Relaxed structures from a DFT study of interstitial Cu in AlAs (F-43m)

They can include metastable forms and reference structures, such as a clean host or a free molecule. Learned potentials proposed many of the starting structures, and made any amorphous part.

A periodic cell (Al64As64Cu, charge -1), relaxed in r2SCAN:
129
Lattice="-11.3574 0 11.3574 0 11.3574 11.3574 -11.3574 11.3574 0" pbc="T T T"
Al -2.828 2.803 0.078
Cu -1.195 1.351 1.209
Al -2.754 0.129 2.754
Al -0.071 2.811 2.837
Al -8.516 5.685 2.837
Al -5.688 8.514 2.838
Al -8.52 11.349 2.837
As -4.269 4.264 4.269
As -7.107 7.106 4.267
As -9.953 9.944 4.266
As -12.791 12.803 4.365
Al -8.514 2.835 5.691
Al -11.362 5.68 5.681
Al -5.688 5.684 5.689
Al -8.528 8.522 5.685
Al -2.836 8.513 5.69
Al -11.37 11.364 5.711
Al -5.682 11.357 5.682
Al -14.213 14.21 5.732
As -7.108 4.268 7.108
As -9.947 7.101 7.105
As -4.267 7.106 7.107
As -12.786 9.93 7.103
As -7.104 9.943 7.104
As -15.636 12.776 7.109
As -9.932 12.785 7.102
As -12.771 15.636 7.108
Al -8.466 0.002 8.468
Al -5.69 2.836 8.514
Al -8.527 5.681 8.527
Al -2.836 5.686 8.516
Al -11.37 8.518 8.52
Al -5.686 8.521 8.529
Al -2.836 11.348 8.52
Al -14.202 11.358 8.514
Al -8.521 11.366 8.521
Al -11.358 14.2 8.517
As -9.949 4.263 9.949
As -12.782 7.101 9.933
As -7.105 7.1 9.946
As -15.623 9.935 9.936
As -9.938 9.937 9.939
As -18.456 12.779 9.932
As -12.778 12.778 9.935
As -7.103 12.784 9.931
As -15.62 15.62 9.933
As -9.934 15.624 9.934
As -12.773 18.457 9.927
As -4.266 9.943 9.952
Al -11.368 5.703 11.371
Al -5.68 5.681 11.362
Al -19.832 8.476 11.354
Al -14.2 8.512 11.359
Al -8.518 8.517 11.37
Al -17.042 11.357 11.355
Al -11.358 11.357 11.359
Al -5.713 11.362 11.37
Al -19.869 14.192 11.354
Al -14.198 14.199 11.355
Al -8.516 14.2 11.358
Al -11.355 17.042 11.355
Al -14.191 19.86 11.356
As -21.272 12.754 12.749
As -12.747 21.261 12.745
As -12.791 4.339 12.795
As -15.632 7.104 12.777
As -9.931 7.102 12.782
As -18.458 9.932 12.776
As -12.778 9.935 12.779
As -7.104 9.929 12.785
As -15.618 12.776 12.777
As -9.935 12.778 12.779
As -4.367 12.8 12.791
As -18.455 15.617 12.773
As -12.775 15.619 12.775
As -7.107 15.634 12.772
As -15.618 18.457 12.776
As -9.927 18.456 12.773
Al -14.209 5.714 14.212
Al -11.358 8.511 14.201
Al -14.199 11.353 14.2
Al -8.512 11.358 14.202
Al -17.041 14.195 14.195
Al -11.354 14.198 14.199
Al -5.73 14.208 14.215
Al -19.871 17.033 14.197
Al -14.195 17.042 14.195
Al -17.012 19.894 14.206
Al -11.357 19.862 14.19
As -12.775 7.105 15.634
As -15.62 9.933 15.621
As -9.935 9.934 15.623
As -18.458 12.772 15.614
As -12.776 12.776 15.618
As -7.109 12.775 15.637
As -21.299 15.6 15.591
As -15.614 15.615 15.614
As -9.933 15.619 15.621
As -18.438 18.455 15.601
As -12.776 18.457 15.618
As -15.563 21.341 15.56
Al -11.354 11.356 17.043
Al -19.88 14.197 17.025
Al -14.195 14.194 17.041
Al -22.703 17.02 17.02
Al -17.033 17.038 17.035
Al -19.855 19.863 17.023
Al -14.206 19.895 17.011
Al -17.005 22.703 17.006
As -18.444 15.602 18.447
As -21.276 18.435 18.43
As -15.598 18.454 18.44
As -18.423 21.284 18.424
As -12.774 9.932 18.459
As -15.614 12.772 18.459
As -9.931 12.778 18.457
As -12.773 15.616 18.456
Al -22.71 19.834 19.833
Al -17.022 14.197 19.883
Al -11.353 14.19 19.87
Al -19.859 17.025 19.862
Al -14.197 17.03 19.876
Al -17.022 19.862 19.857
As -21.197 21.21 21.199
As -12.748 12.751 21.271
As -15.586 15.594 21.306
As -18.427 18.434 21.279
Al -22.602 22.577 22.6
Al -17.017 17.017 22.706

A periodic cell (Al27As27Cu, charge -1), relaxed in r2SCAN:
55
Lattice="-8.5181 0 8.5181 0 8.5181 8.5181 -8.5181 8.5181 0" pbc="T T T"
Al -2.845 2.84 0.009
Al -5.678 5.678 0.021
Al -8.513 8.518 0.003
Al -2.84 0.011 2.842
Al -0.006 2.842 2.849
Al -8.492 5.678 2.838
Al -5.672 8.502 2.844
As -4.259 4.265 4.26
As -7.101 7.108 4.266
As -9.936 9.937 4.258
Al -5.673 0.01 5.676
Al -8.506 2.845 5.672
Al -5.681 5.684 5.684
Al -0.013 5.676 5.681
Al -8.532 8.511 5.686
Al -2.842 8.505 5.678
Al -5.691 11.329 5.703
Al -11.358 11.353 5.68
As -7.104 4.266 7.107
As -9.955 7.088 7.086
As -4.265 7.11 7.105
As -12.777 9.935 7.102
As -7.126 9.919 7.121
As -9.937 12.779 7.096
Al -5.669 2.844 8.509
Al -8.52 5.684 8.518
Al -2.835 5.68 8.498
Al -11.349 8.519 8.513
Al -5.687 8.512 8.531
Al -8.526 11.347 8.525
As -9.931 4.263 9.933
As -12.768 7.107 9.934
As -15.607 9.946 9.944
As -9.932 9.934 9.935
As -4.259 9.933 9.934
As -12.758 12.779 9.884
As -7.095 12.775 9.939
As -9.934 15.617 9.938
As -7.089 7.086 9.956
Al -11.352 5.683 11.357
Al -8.513 8.518 11.354
Al -11.362 11.362 11.366
Al -5.677 11.351 11.359
Al -14.177 14.178 11.367
As -9.932 7.107 12.775
As -12.779 9.901 12.781
As -7.1 9.935 12.779
Cu -12.806 12.744 12.799
As -15.657 12.77 12.798
As -9.883 12.78 12.76
As -12.773 15.672 12.778
Al -11.371 14.168 14.18
As -9.938 9.944 15.614
As -15.614 15.617 15.618
As -12.795 12.773 15.666

A periodic cell (Al64As64Cu, charge -1), relaxed in r2SCAN:
129
Lattice="-11.3574 0 11.3574 0 11.3574 11.3574 -11.3574 11.3574 0" pbc="T T T"
Al -2.833 0.011 2.829
Al -5.674 2.852 2.84
Al -2.843 5.634 2.829
Al -8.509 5.686 2.843
Al -11.35 8.527 2.831
Al -5.722 8.513 2.834
As -9.931 9.951 4.249
As -12.767 12.789 4.247
As -4.27 4.263 4.261
As -7.099 7.091 4.264
Al -5.675 0.008 5.673
Al -8.475 2.883 5.669
Al -2.83 2.855 5.667
Al -11.353 5.683 5.674
Al -5.595 5.765 5.718
Al -14.192 8.525 5.672
Al -8.506 8.531 5.67
Al -11.349 11.369 5.671
Al -5.731 11.37 5.69
Al -11.349 16.994 5.68
As -4.108 7.263 6.943
As -7.055 4.304 7.08
As -9.932 7.107 7.092
As -12.771 9.947 7.091
As -7.103 9.939 7.113
As -15.61 12.787 7.09
As -9.931 12.789 7.096
As -12.782 15.622 7.107
Al -2.881 5.767 8.431
Al -5.599 8.483 8.437
Al -8.508 0.017 8.508
Al -11.341 2.852 8.511
Al -5.668 2.865 8.508
Al -14.189 5.681 8.515
Al -8.492 5.688 8.507
Al -17.032 8.526 8.513
Al -11.352 8.525 8.514
Al -14.192 11.365 8.513
Al -8.509 11.358 8.516
Al -11.36 14.21 8.512
Al -2.851 11.37 8.57
Al -11.352 19.873 8.558
As -9.923 4.271 9.923
As -12.774 7.104 9.934
As -7.056 7.114 9.893
As -15.611 9.943 9.936
As -9.928 9.947 9.924
As -4.275 9.938 9.941
As -18.442 12.788 9.924
As -12.773 12.791 9.924
As -7.1 12.788 9.938
As -9.936 15.623 9.936
As -15.598 15.662 9.894
As -12.783 18.449 9.936
Al -11.348 0.013 11.347
Al -14.187 2.849 11.349
Al -8.502 2.852 11.342
Al -11.339 5.682 11.34
Al -5.668 5.689 11.331
Al -8.47 8.53 11.309
Al -2.831 8.531 11.345
Al -17.027 11.374 11.347
Al -11.348 11.367 11.326
Al -5.678 11.358 11.347
Al -14.188 14.24 11.316
Al -11.361 17.044 11.348
Al -17.035 5.683 11.355
Al -19.87 8.531 11.352
Al -14.205 8.507 11.357
Al -8.519 14.201 11.357
As -9.882 7.1 12.72
As -12.761 9.948 12.719
As -15.607 12.823 12.734
As -12.765 4.261 12.751
As -15.62 7.097 12.788
As -7.086 9.947 12.765
As -18.455 9.953 12.756
As -21.282 12.792 12.763
As -9.939 12.781 12.777
As -4.257 12.789 12.768
As -18.442 15.628 12.762
As -12.772 15.631 12.767
As -7.098 15.623 12.773
As -15.611 18.465 12.77
As -9.931 18.463 12.77
As -12.767 21.309 12.769
Al -11.347 2.852 14.185
Al -8.502 5.683 14.178
Al -11.348 8.407 14.186
Al -5.676 8.525 14.19
Al -19.866 11.37 14.187
Al -14.3 11.351 14.206
Al -8.487 11.368 14.185
Al -17.029 14.209 14.181
Al -11.351 14.226 14.191
Al -14.193 17.041 14.191
Cu -12.33 10.373 15.166
As -12.742 6.973 15.577
As -9.882 9.95 15.598
As -15.755 9.975 15.594
As -18.459 12.804 15.604
As -12.768 12.836 15.609
As -7.086 12.791 15.61
As -21.272 15.618 15.602
As -15.613 15.62 15.613
As -9.928 15.631 15.611
As -18.453 18.462 15.611
As -12.771 18.464 15.61
As -15.611 21.305 15.609
Al -13.775 8.945 16.615
Al -19.87 14.206 17.026
Al -14.208 14.199 17.047
Al -17.034 17.039 17.028
Al -19.876 19.866 17.042
Al -11.364 11.353 17.138
As -9.893 12.825 18.446
As -18.455 21.301 18.449
As -15.624 12.771 18.462
As -18.453 15.626 18.452
As -12.775 15.62 18.452
As -21.308 18.456 18.457
As -15.612 18.461 18.45
As -12.754 9.979 18.592
Al -17.038 14.203 19.876
Al -19.875 17.041 19.873
As -12.765 12.804 21.297
As -15.614 15.625 21.29
As -18.452 18.465 21.29
As -21.274 21.311 21.294

A periodic cell (Al64As64Cu, atomic moments summing to 0.3 μB), relaxed in r2SCAN:
129
Lattice="-11.3574 0 11.3574 0 11.3574 11.3574 -11.3574 11.3574 0" pbc="T T T"
Al -2.837 0.001 2.837
Al -5.667 2.857 2.829
Al -8.501 5.691 2.83
Al -11.358 8.523 2.838
As -4.247 4.294 4.228
As -7.066 7.112 4.227
As -9.935 9.944 4.252
As -12.775 12.783 4.251
Al -2.825 2.877 5.643
Al -8.479 8.534 5.64
Al -8.511 2.847 5.672
Al -5.668 5.69 5.663
Al -11.349 11.366 5.662
As -9.88 7.077 7.041
As -15.636 12.832 7.048
As -7.088 4.271 7.084
As -4.257 7.104 7.099
As -12.776 9.939 7.066
As -7.091 9.944 7.096
As -9.939 12.779 7.099
As -12.774 15.627 7.096
Al -8.515 0.008 8.513
Al -11.352 2.845 8.513
Al -5.685 2.858 8.514
Al -8.499 5.672 8.513
Al -2.837 5.682 8.519
Al -11.317 8.409 8.476
Al -5.677 8.522 8.519
Al -14.302 11.391 8.486
Al -8.501 11.367 8.51
Al -11.35 14.214 8.512
Cu -12.352 10.354 9.523
As -9.925 4.261 9.928
As -12.754 7.046 9.913
As -7.099 7.103 9.939
As -9.905 9.94 9.937
As -4.256 9.943 9.935
As -15.679 9.965 9.92
As -18.459 12.795 9.929
As -12.777 12.812 9.94
As -7.09 12.783 9.935
As -15.614 15.618 9.939
As -9.935 15.627 9.935
As -12.774 18.461 9.935
Al -14.078 8.642 11.239
Al -8.48 14.236 11.343
Al -11.354 0.006 11.353
Al -14.193 2.844 11.353
Al -8.516 2.845 11.355
Al -16.995 5.722 11.358
Al -11.352 5.652 11.356
Al -5.679 5.679 11.358
Al -19.874 8.524 11.354
Al -8.519 8.494 11.382
Al -2.837 8.522 11.355
Al -17.07 11.366 11.36
Al -5.676 11.358 11.355
Al -14.221 14.197 11.383
Al -11.358 17.039 11.356
Al -11.321 11.396 11.468
As -15.542 7.18 12.701
As -12.778 4.26 12.778
As -9.953 7.09 12.787
As -18.461 9.941 12.78
As -7.1 9.94 12.775
As -12.758 9.967 12.838
As -21.293 12.783 12.776
As -15.628 12.766 12.789
As -9.883 12.835 12.799
As -4.256 12.78 12.774
As -18.456 15.62 12.777
As -12.778 15.617 12.776
As -7.066 15.652 12.766
As -15.613 18.459 12.775
As -9.938 18.461 12.775
As -12.774 21.301 12.774
Al -11.357 2.844 14.194
Al -14.198 5.723 14.155
Al -16.997 8.522 14.158
Al -11.352 8.52 14.225
Al -5.677 8.517 14.196
Al -19.872 11.359 14.196
Al -14.198 11.366 14.231
Al -8.501 11.364 14.203
Al -17.043 14.2 14.203
Al -11.352 14.217 14.205
Al -19.875 17.033 14.202
Al -14.197 17.036 14.198
As -12.777 7.101 15.619
As -15.62 9.942 15.622
As -9.925 9.951 15.618
As -18.459 12.78 15.62
As -12.768 12.795 15.62
As -7.088 12.793 15.607
As -21.297 15.618 15.619
As -15.617 15.62 15.616
As -9.922 15.629 15.607
As -18.456 18.461 15.616
As -12.778 18.46 15.617
As -15.614 21.297 15.618
Al -11.357 5.684 17.034
Al -14.193 8.524 17.035
Al -8.517 8.523 17.035
Al -17.036 11.36 17.033
Al -11.352 11.366 17.034
Al -5.683 11.364 17.021
Al -19.875 14.199 17.036
Al -14.194 14.202 17.034
Al -17.041 17.033 17.035
Al -11.352 17.03 17.018
Al -14.22 19.851 17.037
As -9.931 12.788 18.449
As -12.767 15.618 18.442
As -18.458 21.309 18.443
As -12.772 9.946 18.452
As -15.615 12.783 18.453
As -18.459 15.618 18.457
As -15.627 18.448 18.47
As -21.293 18.461 18.454
Al -11.354 8.524 19.873
Al -14.193 11.363 19.872
Al -17.033 14.202 19.874
Al -19.872 17.04 19.876
Al -14.196 17.008 19.869
Al -17.065 19.877 19.871
As -12.772 12.784 21.29
As -15.618 15.617 21.295
As -18.459 18.458 21.295
As -21.291 21.303 21.29

A periodic cell (Al64As64Cu, atomic moments summing to 0.3 μB), relaxed in r2SCAN:
129
Lattice="-11.3574 0 11.3574 0 11.3574 11.3574 -11.3574 11.3574 0" pbc="T T T"
Al -2.837 0.004 2.834
Al -5.678 2.875 2.804
Al -8.483 5.682 2.807
Al -11.351 8.518 2.837
Al -8.523 11.358 2.847
Al -11.354 14.19 2.846
Al -2.833 5.679 2.867
Al -5.676 8.524 2.872
As -4.259 4.259 4.262
As -7.098 7.101 4.263
As -9.939 9.938 4.262
As -12.777 12.776 4.262
Al -5.663 0.031 5.647
Al -11.319 5.694 5.643
Al -8.506 2.848 5.663
Al -2.837 2.843 5.675
Al -5.675 5.683 5.678
Al -8.513 8.519 5.675
Al -11.355 11.358 5.679
Al -8.522 14.191 5.678
As -7.095 4.261 7.1
As -9.925 7.103 7.094
As -4.253 7.104 7.095
As -12.776 9.937 7.1
As -7.094 9.942 7.096
As -15.612 12.786 7.094
As -9.938 12.776 7.1
As -12.774 15.619 7.097
Al -8.522 0.014 8.515
Al -11.337 2.831 8.514
Al -8.514 5.682 8.52
Al -2.835 5.682 8.516
Al -11.33 8.528 8.508
Al -5.672 8.522 8.515
Al -14.186 11.377 8.51
Al -8.511 11.363 8.518
Al -17.033 14.197 8.52
Al -11.351 14.2 8.518
Al -5.673 14.168 8.513
Al -8.544 17.035 8.515
Cu -15.119 7.573 9.46
As -9.937 4.262 9.939
As -12.729 7.1 9.937
As -7.093 7.103 9.936
As -9.925 9.945 9.935
As -4.253 9.944 9.934
As -15.615 9.981 9.939
As -18.453 12.775 9.94
As -12.771 12.787 9.935
As -7.097 12.778 9.939
As -15.613 15.619 9.936
As -9.939 15.616 9.938
As -12.772 18.46 9.934
Al -16.931 5.783 11.255
Al -11.321 11.392 11.343
Al -11.352 0.002 11.354
Al -11.354 5.649 11.386
Al -5.675 5.68 11.356
Al -8.513 8.518 11.355
Al -2.834 8.521 11.354
Al -17.061 11.357 11.386
Al -5.673 11.36 11.354
Al -19.874 14.195 11.358
Al -14.196 14.197 11.356
Al -8.481 14.233 11.357
Al -2.832 14.169 11.355
Al -11.355 17.039 11.355
Al -8.547 19.879 11.359
Al -14.163 8.549 11.468
As -7.034 15.685 12.714
As -12.79 4.248 12.789
As -15.599 7.12 12.834
As -9.937 7.099 12.776
As -18.466 9.924 12.791
As -7.094 9.939 12.775
As -12.724 9.99 12.798
As -21.293 12.778 12.777
As -15.615 12.776 12.777
As -9.908 12.806 12.767
As -4.258 12.778 12.778
As -18.452 15.617 12.775
As -12.777 15.619 12.776
As -15.613 18.459 12.774
As -9.94 18.457 12.779
As -12.773 21.299 12.775
Al -11.34 8.522 14.204
Al -14.189 11.374 14.205
Al -8.506 11.372 14.188
Al -17.033 14.194 14.198
Al -11.339 14.207 14.188
Al -19.872 17.034 14.196
Al -14.196 17.039 14.196
Al -17.032 19.875 14.195
As -12.764 7.109 15.619
As -15.604 9.953 15.62
As -9.926 9.951 15.608
As -18.453 12.779 15.617
As -12.759 12.788 15.607
As -7.085 12.805 15.59
As -21.293 15.619 15.617
As -15.614 15.618 15.618
As -9.907 15.628 15.589
As -18.452 18.456 15.619
As -12.77 18.46 15.607
As -15.612 21.301 15.607
Al -11.354 5.681 17.036
Al -14.19 8.524 17.035
Al -8.521 8.522 17.023
Al -17.03 11.361 17.034
Al -11.348 11.364 17.03
Al -14.188 14.189 17.019
Al -17.06 17.006 17.035
Al -14.185 19.884 17.013
As -12.768 9.947 18.449
As -15.604 12.777 18.443
As -9.925 12.786 18.442
As -12.72 15.595 18.403
As -21.295 18.466 18.445
As -15.613 18.456 18.412
As -18.472 21.343 18.41
As -18.465 15.605 18.471
Al -14.158 16.926 19.84
Al -17.137 19.901 19.848
Al -11.354 8.523 19.872
Al -14.189 11.361 19.871
As -12.762 12.777 21.286
As -15.595 15.567 21.276
As -18.51 18.475 21.28
As -21.295 21.308 21.286

A periodic cell (Al27As27Cu, atomic moments summing to 0.4 μB), relaxed in r2SCAN:
55
Lattice="-8.5181 0 8.5181 0 8.5181 8.5181 -8.5181 8.5181 0" pbc="T T T"
Al -5.692 5.664 0.045
Al -2.826 2.785 0.074
Al -5.649 2.799 2.875
Al -2.838 5.675 2.861
Al -11.268 8.436 2.931
As -4.261 4.259 4.278
As -7.089 7.101 4.265
As -9.914 9.989 4.292
Cu -9.868 6.864 4.493
Al -8.52 2.829 5.703
Al -5.679 5.677 5.691
Al -14.21 8.505 5.705
Al -2.843 8.512 5.697
Al -8.494 8.561 5.714
Al -5.692 11.333 5.704
Al -11.356 11.369 5.7
Al -8.516 14.185 5.702
As -7.104 4.263 7.108
As -9.959 7.084 7.124
As -4.266 7.098 7.116
As -12.785 9.943 7.106
As -9.93 12.766 7.124
As -7.076 9.924 7.153
Al -8.517 5.671 8.536
Al -11.374 8.525 8.534
Al -8.519 11.344 8.541
Al -14.203 11.355 8.528
Al -11.359 14.186 8.518
Al -5.65 8.503 8.574
As -15.621 9.94 9.945
As -12.786 12.782 9.947
As -9.913 15.594 9.904
As -9.937 4.26 9.957
As -12.775 7.095 9.955
As -7.102 7.095 9.96
As -9.943 9.934 9.957
As -4.205 9.868 10.03
As -7.073 12.727 9.965
Al -8.493 14.163 11.323
Al -14.192 8.522 11.359
Al -8.522 8.512 11.38
Al -17.024 11.372 11.372
Al -11.379 11.35 11.363
Al -14.206 14.186 11.38
As -9.937 7.093 12.802
As -12.784 9.936 12.797
As -7.102 9.931 12.801
As -15.608 12.769 12.806
As -9.955 12.763 12.802
As -12.8 15.581 12.831
Al -11.467 14.097 14.304
As -9.943 9.935 15.636
As -15.61 15.598 15.639
As -12.82 12.695 15.718
Al -17.026 17.028 17.03

A periodic cell (Al27As27Cu, charge +1), relaxed in HSE06:
55
Lattice="-8.5181 0 8.5181 0 8.5181 8.5181 -8.5181 8.5181 0" pbc="T T T"
Al -5.67 5.655 0.027
Al -0.039 2.762 2.777
Al -2.846 5.652 2.826
Al -5.675 8.485 2.832
As -4.257 4.235 4.239
As -7.092 7.071 4.244
As -9.937 9.906 4.253
Al -0.049 5.661 5.648
Al -5.68 0.034 5.655
Al -2.84 2.821 5.658
Al -5.675 5.648 5.66
Al -11.313 5.655 5.666
Al -8.505 8.484 5.661
Al -2.85 8.489 5.658
Al -5.679 11.3 5.659
As -7.097 4.236 7.077
As -9.931 7.087 7.089
As -4.261 7.074 7.075
As -12.767 9.927 7.086
As -7.103 9.917 7.083
As -9.939 12.754 7.081
Al -5.678 2.822 8.494
Al -8.511 5.651 8.489
Al -2.845 5.655 8.491
Al -11.353 8.502 8.501
Al -5.678 8.488 8.486
Al -0.024 8.512 8.529
Al -8.519 11.336 8.498
Al -2.787 11.273 8.548
As -9.935 4.248 9.92
As -12.764 7.088 9.924
As -7.113 7.092 9.905
As -15.599 9.906 9.916
As -9.94 9.927 9.915
As -4.269 9.904 9.924
As -12.773 12.754 9.914
As -7.102 12.751 9.921
As -9.933 15.577 9.919
Al -5.689 5.661 11.285
Al -8.526 8.505 11.328
Al -2.805 8.512 11.309
Al -11.357 11.336 11.335
Al -5.676 11.34 11.341
Al -8.508 14.169 11.348
As -9.948 7.093 12.743
As -7.11 9.929 12.744
As -15.652 12.738 12.72
As -12.771 15.614 12.745
As -12.772 9.919 12.752
As -9.936 12.751 12.753
Al -8.514 11.34 14.178
Cu -14.178 14.101 14.184
As -9.929 9.904 15.584
As -12.735 12.725 15.639
As -15.623 15.612 15.601

A periodic cell (Al27As27Cu, net moment 1 μB), relaxed in HSE06:
55
Lattice="-8.5181 0 8.5181 0 8.5181 8.5181 -8.5181 8.5181 0" pbc="T T T"
Al -5.676 5.679 0.009
Al -5.674 2.839 2.847
Al -8.49 5.682 2.842
Al -2.841 5.679 2.846
Al -5.681 8.496 2.848
Al -8.513 11.33 2.822
As -4.264 4.269 4.266
As -7.107 7.109 4.276
As -9.94 9.937 4.256
Al -5.677 0.002 5.679
Al -8.501 2.84 5.685
Al -2.844 2.84 5.676
Al -11.258 5.719 5.731
Al -5.685 5.685 5.688
Al -0.005 5.68 5.68
Al -8.531 8.523 5.687
Al -2.845 8.499 5.685
Al -5.741 11.24 5.748
As -7.109 4.275 7.11
As -4.275 7.112 7.11
As -12.781 9.942 7.095
As -9.941 12.782 7.09
As -9.932 7.159 7.162
As -7.175 9.921 7.178
Al -5.683 2.839 8.501
Al -8.526 5.679 8.53
Al -2.839 5.684 8.493
Al -5.684 8.522 8.536
Al -2.816 11.329 8.519
Al -11.368 8.574 8.572
Al -8.574 11.375 8.576
As -9.937 4.257 9.942
As -12.775 7.1 9.942
As -7.159 7.157 9.939
As -15.603 9.926 9.93
As -4.254 9.935 9.943
As -12.8 12.809 9.884
As -7.087 12.781 9.943
As -9.924 15.603 9.927
As -10.019 10.029 10.021
Al -5.723 5.717 11.262
Al -11.336 17.023 11.34
Al -8.57 8.574 11.371
Al -11.478 11.48 11.478
As -9.939 7.101 12.779
As -12.809 9.903 12.81
As -7.094 9.942 12.783
As -15.634 12.766 12.782
As -9.888 12.81 12.802
As -12.771 15.631 12.776
Cu -13.118 13.081 13.127
As -9.927 9.926 15.606
As -12.776 12.766 15.639
As -15.606 15.608 15.609
Al -17.025 17.023 17.03

A periodic cell (Al27As27Cu, charge -1), relaxed in HSE06:
55
Lattice="-8.5181 0 8.5181 0 8.5181 8.5181 -8.5181 8.5181 0" pbc="T T T"
Al -5.673 5.679 0.011
Al -8.455 5.687 2.823
Al -2.841 5.686 2.845
Al -11.341 8.515 2.826
Al -5.676 8.471 2.838
As -4.26 4.26 4.263
As -7.109 7.116 4.282
As -9.934 9.939 4.254
Al -5.662 0.006 5.665
Al -8.489 2.841 5.672
Al -11.265 5.673 5.678
Al -5.682 5.683 5.686
Al -0.011 5.675 5.673
Al -8.541 8.518 5.705
Al -2.842 8.479 5.673
Al -5.722 11.221 5.727
Al -11.361 11.35 5.685
As -7.113 4.275 7.112
As -9.957 7.137 7.149
As -4.28 7.122 7.111
As -12.774 9.924 7.102
As -9.922 12.767 7.088
As -7.178 9.92 7.185
Al -5.674 2.837 8.484
Al -8.523 5.694 8.534
Al -2.821 5.688 8.457
Al -5.701 8.513 8.55
Al -11.318 8.601 8.592
Al -8.604 11.325 8.606
As -12.775 12.812 9.803
As -9.938 4.257 9.94
As -12.758 7.105 9.92
As -15.594 9.928 9.931
As -4.251 9.939 9.935
As -7.085 12.766 9.923
As -9.924 15.604 9.926
As -7.135 7.126 9.976
As -10.09 10.096 10.094
Al -5.655 5.657 11.275
Al -8.587 8.597 11.321
Al -17.027 11.339 11.346
Al -5.681 11.349 11.364
Al -11.663 11.673 11.659
As -9.92 7.109 12.763
As -12.816 9.842 12.807
As -7.101 9.926 12.777
As -15.649 12.762 12.795
As -9.816 12.822 12.778
As -12.762 15.652 12.772
Cu -13.143 13.075 13.163
As -9.928 9.927 15.593
As -15.603 15.612 15.601
As -12.79 12.766 15.653
Al -11.34 11.338 17.027
Al -17.024 17.025 17.027

A periodic cell (Al27As27Cu, charge +1), relaxed in DD-RSH-CAM:
55
Lattice="-8.5181 0 8.5181 0 8.5181 8.5181 -8.5181 8.5181 0" pbc="T T T"
Al -5.67 5.655 0.031
Al -0.04 2.761 2.776
Al -2.846 5.651 2.826
Al -5.676 8.485 2.832
As -4.257 4.235 4.24
As -7.092 7.071 4.245
As -9.937 9.907 4.253
Al -0.053 5.662 5.648
Al -5.68 0.036 5.655
Al -2.84 2.821 5.658
Al -5.675 5.647 5.66
Al -11.308 5.656 5.667
Al -8.506 8.484 5.66
Al -2.85 8.489 5.659
Al -5.679 11.294 5.659
As -7.097 4.236 7.077
As -9.929 7.088 7.091
As -4.261 7.074 7.075
As -12.767 9.928 7.086
As -7.104 9.915 7.084
As -9.94 12.754 7.082
Al -5.679 2.821 8.495
Al -8.511 5.649 8.489
Al -2.845 5.655 8.491
Al -11.353 8.502 8.502
Al -5.676 8.488 8.486
Al -0.025 8.514 8.53
Al -8.519 11.336 8.498
Al -2.787 11.273 8.548
As -9.935 4.248 9.92
As -12.763 7.089 9.926
As -7.114 7.093 9.903
As -15.6 9.906 9.916
As -9.94 9.928 9.914
As -4.269 9.905 9.924
As -12.773 12.753 9.913
As -7.103 12.75 9.922
As -9.933 15.577 9.919
Al -5.689 5.662 11.282
Al -8.526 8.505 11.328
Al -2.803 8.514 11.308
Al -11.357 11.336 11.335
Al -5.675 11.339 11.341
Al -8.508 14.17 11.348
As -9.949 7.094 12.742
As -7.111 9.93 12.744
As -15.654 12.734 12.718
As -12.766 15.617 12.741
As -12.771 9.917 12.751
As -9.934 12.75 12.752
Al -8.514 11.34 14.179
Cu -14.178 14.104 14.184
As -9.93 9.905 15.584
As -12.733 12.721 15.641
As -15.628 15.615 15.606

A periodic cell (Al27As27Cu, net moment 1 μB), relaxed in DD-RSH-CAM:
55
Lattice="-8.5181 0 8.5181 0 8.5181 8.5181 -8.5181 8.5181 0" pbc="T T T"
Al -5.675 5.678 0.008
Al -5.673 2.839 2.848
Al -8.493 5.681 2.844
Al -2.843 5.679 2.847
Al -5.681 8.498 2.849
Al -8.515 11.33 2.821
As -4.264 4.269 4.266
As -7.107 7.109 4.276
As -9.941 9.937 4.256
Al -5.675 0.001 5.678
Al -8.505 2.841 5.685
Al -2.845 2.839 5.676
Al -11.257 5.728 5.741
Al -5.684 5.684 5.687
Al -0.005 5.678 5.679
Al -8.531 8.523 5.685
Al -2.847 8.501 5.685
Al -5.748 11.238 5.756
As -7.108 4.274 7.109
As -4.275 7.112 7.11
As -12.783 9.944 7.096
As -9.943 12.784 7.089
As -9.927 7.164 7.167
As -7.18 9.917 7.182
Al -5.683 2.84 8.505
Al -8.526 5.676 8.53
Al -2.841 5.683 8.496
Al -5.682 8.523 8.535
Al -2.816 11.328 8.521
Al -11.372 8.573 8.569
Al -8.571 11.379 8.573
As -9.938 4.258 9.943
As -12.776 7.101 9.943
As -7.164 7.162 9.934
As -15.604 9.926 9.932
As -4.254 9.936 9.943
As -12.8 12.81 9.894
As -7.087 12.783 9.945
As -9.925 15.604 9.928
As -10.007 10.018 10.009
Al -5.732 5.726 11.26
Al -11.336 17.026 11.34
Al -8.567 8.572 11.375
Al -11.462 11.463 11.461
As -9.94 7.102 12.78
As -12.808 9.913 12.81
As -7.094 9.944 12.786
As -15.634 12.763 12.779
As -9.899 12.811 12.803
As -12.768 15.631 12.773
Cu -13.108 13.072 13.117
As -9.928 9.926 15.607
As -12.772 12.763 15.639
As -15.605 15.607 15.608
Al -17.025 17.021 17.029
